Crystal record: CdPt7 (Fm-3m)

CdPt7 was modelled from LiPt7 (Fm-3m) by replacing Li by Ga, then replacing Ga by Cd.

We optimised the atoms and lattice with plane-wave PBEsol in VASP, keeping the symmetry. For comparison we relaxed it with the machine-learned potential PET-OMat-S.

Computing times, on virtual CPUs of a shared server
Method | k-points | One run
PBEsol (VASP) | 8×8×8 | 1.6 min on 1 CPU
r2SCAN (VASP) | 8×8×8 | 3.1 min on 2 CPUs
PET-OMat-S | n/a | under 1 s on 1 CPU
One run is the wall time to compute the 8-atom cell from scratch, at fixed geometry with those k-points, plus any analysis of its bands, orbitals and charges, which differs between methods.

The density of states is a broadened average over interpolated bands, and can be 20% or more from the value at the Fermi level itself.

Property | PBEsol | PET-OMat-S
Formation energy (eV/atom) | −0.114 | −0.111
Volume per atom (Å³) | 15.34 | 15.96
Bulk modulus (GPa) | 260 | 217
Density of states at E_F (states/eV per atom) | 1.09 | n/a
Shear modulus (GPa) | 71 | 51

It has no band gap in PBEsol, and the states at the Fermi level are mainly Pt d. With 10×10×10 k-points in place of 8×8×8, PBEsol gives a density of states at E_F of 1.27 states/eV per atom. The tight-binding model GFN1-xTB disagrees on the shear modulus, giving 10 GPa.

At 0 K, PET-OMat-S finds no imaginary vibration in a supercell of 64 atoms.

The crystal is cubic (Fm-3m). Its primitive cell in extended XYZ format, in Å:
8
Lattice="0 3.9439 3.9439 3.9439 0 3.9439 3.9439 3.9439 0" pbc="T T T"
Cd 3.944 3.944 3.944
Pt 0 0 0
Pt 1.972 0 1.972
Pt 0 1.972 1.972
Pt 3.944 1.972 1.972
Pt 1.972 3.944 1.972
Pt 1.972 1.972 0
Pt 1.972 1.972 3.944